Relaxed structures: KTl2Br3

In KTl2Br3, one Br atom in 15 (site 2 of 2) was replaced by Cl or Te. All runs used one cell of 30 atoms, in which the atoms and the lattice relaxed.

KTl2Br3 (C2/m), relaxed in HSE06:
{"group": "C2/m", "cell": {"a": 8.231, "b": 14.3, "c": 4.756, "beta": 125.29}, "sites": [["Br", "2d", 0, 0.5, 0.5], ["Br", "4h", 0, 0.1629, 0.5], ["K", "2a", 0, 0, 0], ["Tl", "4g", 0, 0.3332, 0]]}

KTl2Br3 (C2/m), relaxed in PBEsol:
{"group": "C2/m", "cell": {"a": 8.02, "b": 13.935, "c": 4.636, "beta": 125.29}, "sites": [["Br", "2d", 0, 0.5, 0.5], ["Br", "4h", 0, 0.1646, 0.5], ["K", "2a", 0, 0, 0], ["Tl", "4g", 0, 0.3333, 0]]}

KTl2Br3 (C2/m), relaxed in r2SCAN:
{"group": "C2/m", "cell": {"a": 8.144, "b": 14.177, "c": 4.699, "beta": 125.23}, "sites": [["Br", "2d", 0, 0.5, 0.5], ["Br", "4h", 0, 0.1625, 0.5], ["K", "2a", 0, 0, 0], ["Tl", "4g", 0, 0.3327, 0]]}

Cl substituting for Br (site 2 of 2) in KTl2Br3 (C2/m), 1 in 15, relaxed in HSE06:
30
Lattice="-7.1147 -3.3512 -7.1318 -7.1147 -3.3512 7.1318 -9.4849 6.6994 0" pbc="T T T"
Br -9.496 -3.339 -4.801
Tl -14.207 -0.073 -4.757
Br -14.222 3.298 -4.808
Tl -9.487 0.021 -4.746
Tl -11.902 -3.339 -2.419
Tl -16.601 3.341 -2.385
Tl -11.857 3.349 -2.374
Br -16.583 -0.013 -2.333
Br -11.834 -0.002 -2.3
Br -7.114 -0.001 -2.324
Br -14.229 -3.352 0.004
Br -9.519 -3.354 -0.033
K -18.971 -0.002 -0.011
K -14.222 0.005 0.009
Br -9.473 3.343 0.017
Br -14.241 3.355 0.017
K -9.491 6.693 0.009
K -9.424 -0.008 0.059
K -4.804 0.006 0.059
Br -16.606 0.049 2.324
Br -11.847 -0.014 2.331
Cl -7.114 -0.001 2.262
Tl -11.857 -3.374 2.386
Tl -7.136 -3.28 2.375
Tl -11.857 3.349 2.381
Tl -14.227 0.005 4.747
Tl -9.441 -0.014 4.712
Br -9.509 -3.351 4.832
Br -14.245 3.359 4.799
Br -11.825 0.001 7.099

Cl substituting for Br (site 2 of 2) in KTl2Br3 (C2/m), 1 in 15, relaxed in PBEsol:
30
Lattice="-6.9353 -3.2671 -6.9526 -6.9353 -3.2671 6.9526 -9.2438 6.5274 0" pbc="T T T"
K -16.184 3.254 -6.942
Br -9.254 -3.253 -4.655
Br -13.857 3.205 -4.664
Tl -13.835 -0.076 -4.641
Tl -9.248 0.024 -4.629
Tl -11.616 -3.258 -2.366
Br -16.157 -0.013 -2.302
Br -11.531 -0.002 -2.258
Br -6.934 -0.002 -2.286
Tl -16.178 3.256 -2.321
Tl -11.556 3.262 -2.306
Br -13.87 -3.269 0.008
Br -9.289 -3.272 -0.041
K -18.491 -0.006 -0.018
K -13.864 0.002 0.011
Br -13.882 3.267 0.02
Br -9.23 3.256 0.02
K -9.188 -0.01 0.061
K -4.681 0.006 0.061
Cl -6.934 -0.002 2.236
Tl -11.556 -3.295 2.324
Tl -6.969 -3.196 2.312
Br -11.55 -0.018 2.297
Br -16.191 0.051 2.288
Tl -11.556 3.262 2.32
Tl -13.869 0 4.631
Tl -9.188 -0.014 4.586
Br -9.273 -3.269 4.694
Br -13.89 3.269 4.651
Br -11.515 0 6.911

Cl substituting for Br (site 2 of 2) in KTl2Br3 (C2/m), 1 in 15, relaxed in r2SCAN:
30
Lattice="-7.0254 -3.3192 -7.0718 -7.0254 -3.3192 7.0718 -9.3635 6.6305 0" pbc="T T T"
K -16.395 3.304 -7.056
Br -9.379 -3.303 -4.759
Br -14.033 3.249 -4.773
Tl -14.011 -0.084 -4.713
Tl -9.371 0.028 -4.698
Tl -11.774 -3.308 -2.419
Tl -16.387 3.305 -2.372
Tl -11.706 3.313 -2.353
Br -16.363 -0.016 -2.313
Br -11.682 -0.002 -2.264
Br -7.024 -0.002 -2.3
Br -14.05 -3.322 0.016
Br -9.411 -3.325 -0.049
K -18.731 -0.006 -0.022
K -14.043 0.002 0.016
Br -14.063 3.32 0.025
Br -9.349 3.306 0.025
K -9.309 -0.012 0.057
K -4.74 0.007 0.057
Cl -7.024 -0.002 2.235
Br -11.695 -0.021 2.313
Br -16.404 0.058 2.298
Tl -11.703 -3.352 2.374
Tl -7.063 -3.24 2.359
Tl -11.706 3.313 2.373
Tl -14.05 0.001 4.7
Tl -9.3 -0.016 4.652
Br -9.392 -3.322 4.808
Br -14.075 3.323 4.759
Br -11.663 0.001 7.023

Te substituting for Br (site 2 of 2) in KTl2Br3 (C2/m), 1 in 15, spin-polarized, relaxed in HSE06:
30
Lattice="-7.1653 -3.3281 -7.187 -7.1653 -3.3281 7.187 -9.5498 6.6477 0" pbc="T T T"
Br -12.059 0.011 -7.054
Br -9.526 -3.277 -4.878
Tl -14.354 -0.147 -4.804
Tl -9.554 0.022 -4.809
Br -14.339 3.11 -4.832
Tl -11.913 -3.332 -2.383
Br -12 0.011 -2.401
Br -7.164 -0.003 -2.381
Tl -16.721 3.304 -2.393
Tl -11.939 3.321 -2.411
Br -16.746 0.004 -2.338
K -9.635 -0.024 -0.097
K -4.694 0.019 -0.097
Br -14.329 -3.331 0.043
K -19.104 -0.007 0.027
K -14.352 0.006 -0.016
Br -14.323 3.334 -0.001
Br -9.555 3.309 -0.001
Br -9.434 -3.345 0.133
Br -11.968 -0.057 2.309
Tl -11.94 -3.355 2.378
Tl -7.14 -3.186 2.383
Br -16.705 0.205 2.355
Tl -11.939 3.321 2.393
Te -7.164 -0.003 2.472
Br -9.493 -3.344 4.786
Tl -14.323 0.01 4.794
Tl -9.58 -0.001 4.804
Br -14.298 3.31 4.849
K -16.692 3.308 7.171

Te substituting for Br (site 2 of 2) in KTl2Br3 (C2/m), 1 in 15, spin-polarized, relaxed in PBEsol:
30
Lattice="-6.968 -3.2471 -6.9933 -6.968 -3.2471 6.9933 -9.2861 6.4845 0" pbc="T T T"
Br -11.738 0.018 -6.858
Br -9.271 -3.193 -4.721
Tl -13.979 -0.163 -4.674
Tl -9.293 0.051 -4.682
Br -13.943 3.058 -4.67
Br -11.676 0.014 -2.374
Tl -6.985 -3.256 -2.33
Tl -11.573 -3.244 -2.311
Br -16.282 0.005 -2.308
Br -6.967 -0.003 -2.345
Tl -11.61 3.239 -2.335
K -9.363 -0.028 -0.093
K -4.57 0.022 -0.093
Br -13.935 -3.25 0.033
K -18.578 -0.008 0.024
K -13.954 -0.001 -0.017
Br -13.935 3.247 0
Br -9.284 3.232 0
Br -9.163 -3.271 0.136
Tl -11.608 -3.304 2.312
Tl -6.922 -3.09 2.319
Br -11.63 -0.06 2.273
Br -16.245 0.174 2.323
Tl -11.61 3.239 2.327
Te -6.967 -0.003 2.44
Br -9.226 -3.267 4.619
Tl -13.916 0.003 4.663
Tl -9.328 -0.009 4.683
Br -13.905 3.226 4.685
K -16.233 3.233 6.976

Te substituting for Br (site 2 of 2) in KTl2Br3 (C2/m), 1 in 15, spin-polarized, relaxed in r2SCAN:
30
Lattice="-7.0728 -3.3012 -7.122 -7.0728 -3.3012 7.122 -9.4253 6.5913 0" pbc="T T T"
Br -11.913 0.015 -6.975
Br -9.403 -3.248 -4.845
Tl -9.43 0.044 -4.761
Br -14.161 3.096 -4.789
Tl -14.196 -0.158 -4.746
Tl -11.731 -3.301 -2.357
Tl -7.092 -3.31 -2.378
Br -11.854 0.011 -2.389
Br -7.071 -0.003 -2.352
Tl -11.784 3.292 -2.398
Br -16.535 0.005 -2.312
K -9.511 -0.029 -0.1
K -4.632 0.022 -0.1
Br -14.144 -3.304 0.027
K -18.857 -0.009 0.036
K -14.165 0 -0.022
Br -14.136 3.302 -0.01
Br -9.432 3.282 -0.01
Br -9.303 -3.323 0.147
Br -11.813 -0.06 2.277
Br -16.48 0.187 2.333
Tl -11.785 -3.352 2.361
Tl -7.02 -3.15 2.376
Tl -11.784 3.292 2.373
Te -7.071 -0.003 2.46
Br -9.362 -3.319 4.733
Tl -14.124 0.003 4.744
Tl -9.485 -0.007 4.765
Br -14.105 3.278 4.81
K -16.475 3.283 7.1
